Relaxed structures: InAlAsP

Biaxial strain was applied to InAlAsP in the (001) plane. Positive strain is tensile. Indices refer to the conventional cell of the ordered crystal (Pmm2). On the tetragonal axes of the simpler crystal in which As and P aren't told apart, (001) is of the type {001}. The atoms and the rest of the lattice relaxed, so that the only stress is the imposed one.

InAlAsP (Pmm2), -2% biaxial strain in the (001) plane, relaxed in PBEsol (GPAW):
{"group": "Pmm2", "cell": {"a": 3.985, "b": 4.01, "c": 5.89}, "sites": [["Al", "1a", 0, 0, 0.9921], ["As", "1b", 0, 0.5, 0.2294], ["In", "1d", 0.5, 0.5, 0.5088], ["P", "1c", 0.5, 0, 0.7698]]}

InAlAsP (Pmm2), -3% biaxial strain in the (001) plane, other dimensions held, relaxed in PBEsol (GPAW):
{"group": "Pmm2", "cell": {"a": 3.945, "b": 3.969, "c": 5.766}, "sites": [["Al", "1a", 0, 0, 0.9919], ["As", "1b", 0, 0.5, 0.2287], ["In", "1d", 0.5, 0.5, 0.509], ["P", "1c", 0.5, 0, 0.7703]]}
